Crystal record: Mo6IrNi (Pm-3)

This crystal was built from Mo6IrPt (Pm-3; itself made from Mo3Pt by substitution) by replacing Pt by Ni.

Method
Quantum ESPRESSO relaxed the cell in PBE, with SPMS 1.0 norm-conserving PBE pseudopotentials, cutoffs of 70 Ry for the orbitals and 280 Ry for the density, and Gaussian smearing of 0.1 eV. A copy was also relaxed with the machine-learned potential PET-OMat-S.

Computing times, on virtual CPUs of a shared server
Method | k-points | One run
PBE (Quantum ESPRESSO) | 8×8×8 | 1.8 min on 8 CPUs
r2SCAN (VASP) | 8×8×8 | not given
PET-OMat-S | n/a | under 1 s on 1 CPU
One run is the wall time to compute the 8-atom cell from scratch, at fixed geometry with those k-points, plus any analysis of its bands, orbitals and charges, which differs between methods.

The density of states is a broadened average over interpolated bands, and can be 20% or more from the value at the Fermi level itself. The properties listed below are for a state with no moment on Ni.

Properties
Property | PBE | PET-OMat-S
Formation energy (eV/atom) | −0.028 | −0.048
Volume per atom (Å³) | 15.09 | 15.00
Bulk modulus (GPa) | n/a | 254
Density of states at E_F (states/eV per atom) | 1.37 | n/a

It has no band gap in PBE, and the states at the Fermi level are mainly Mo d.

Stability
At 0 K, PET-OMat-S finds no imaginary vibration in a supercell of 64 atoms.

Structure
The crystal is cubic (Pm-3). Its primitive cell in POSCAR format:
Mo6IrNi
1.0
4.9428 0 0
0 4.9428 0
0 0 4.9428
Mo Ir Ni
6 1 1
Direct
0.2469 0 0.5
0.7531 0 0.5
0 0.5 0.2469
0 0.5 0.7531
0.5 0.7531 0
0.5 0.2469 0
0.5 0.5 0.5
0 0 0